Crystal record: Ba3O2Se (I4/mmm)

Ba3O2Se was derived from Ba3O2S (I4/mmm; itself made from BaO by substitution) by replacing S by Se.

VASP relaxed the cell in PBEsol, with PBE PAW potentials (O, Se, Ba_sv), a 520 eV cutoff, Gaussian smearing of 0.02 eV. That geometry also served for the hybrid HSE06@PBE (GPAW) and RPBE+D3 (GPAW). A copy was also relaxed with the machine-learned potential SevenNet-0.

Computing times, on virtual CPUs of a shared server
Method | k-points | One run
PBEsol (VASP) | 6×6×6 | not given
RPBE+D3 (GPAW) | 6×6×6 | 7.9 min on 2 CPUs
HSE06@PBE (GPAW) | 3×3×3 | 5.2 min on 2 CPUs
SevenNet-0 | n/a | under 1 s on 1 CPU
One run is the wall time to compute the 6-atom cell from scratch, at fixed geometry with those k-points, plus any analysis of its bands, orbitals and charges, which differs between methods.

A machine-learned potential finds that this structure, once disturbed, distorts and gains at least 107 meV per atom.

Property | Method and value
Band gap (eV) | PBEsol gives 1.61, HSE06@PBE gives 2.71, RPBE+D3 gives 1.80
Formation energy (eV/atom) | PBEsol gives −2.153, SevenNet-0 gives −2.213
Volume per atom (Å³) | PBEsol gives 27.05, SevenNet-0 gives 28.27
Harmonic-mean electron mass (m_e) | PBEsol gives 0.378
Highest TO phonon at Γ (cm⁻¹) | PBEsol gives 292, SevenNet-0 gives 291

In PBEsol the gap is indirect; the valence edge is mainly O p and Se p; the conduction edge is mainly Ba d.

At 0 K, PBEsol finds it unstable, with imaginary vibration at the zone centre (down to 125i cm⁻¹).

The crystal is tetragonal, I4/mmm (No. 139), with a = 4.293 Å, c = 17.609 Å. Its sites are O 4e (0, 0, 0.1750); Se 2b (0, 0, 1/2); Ba 4e (0, 0, 0.3199), 2a (0, 0, 0).